Orthorhombic Fe7Pt8Ni from first principles

The starting structure is that of FePt (P4/mmm), with 1/8 of the Fe replaced by Ni in one ordered arrangement.

PBEsol: plane-wave DFT (VASP), gave the structure
MACE-MPA-0: machine-learned potential, relaxed for itself
LDA: all-electron DFT (FLEUR), at the PBEsol geometry

Computing times, on virtual CPUs of a shared server
Method | k-points | One run
PBEsol (VASP) | 3×3×11 | not given
LDA (FLEUR) | 3×3×11 | 19 min on 6 CPUs
MACE-MPA-0 | n/a | under 1 s on 1 CPU
One run is the wall time to compute the 16-atom cell from scratch, at fixed geometry with those k-points, plus any analysis of its bands, orbitals and charges, which differs between methods.

The density of states is a broadened average over interpolated bands, and can be 20% or more from the value at the Fermi level itself. The spins were started parallel, and another order may lie lower. The k-mesh alone can make changes of about 3% in the density of states, so its trend here is hardly resolved.

Orthorhombic, Cmmm (No. 65), with a = 10.746 Å, b = 14.795 Å, c = 2.683 Å
Fe 4i (0, 0.2496, 0), 4e (1/4, 1/4, 0), 4g (0.2493, 0, 0), 2a (0, 0, 0)
Ni 2b (0, 1/2, 0)
Pt 8q (0.1248, 0.1249, 1/2), 8q (0.1244, 0.3754, 1/2)

Formation energy (eV/atom): PBEsol gives −0.193, MACE-MPA-0 gives −0.224
Spin moment per atom (μB): PBEsol gives 1.46, LDA gives 1.41
Volume per atom (Å³): PBEsol gives 13.33, MACE-MPA-0 gives 14.01
Bulk modulus (GPa): MACE-MPA-0 gives 204
Density of states within 0.4 eV of E_F (states/eV per atom): PBEsol gives 0.88, LDA gives 1.01

It has no band gap in PBEsol, and the states at the Fermi level are mainly Fe d and Pt d.

At 0 K, MACE-MPA-0 finds no imaginary vibration in a supercell of 64 atoms.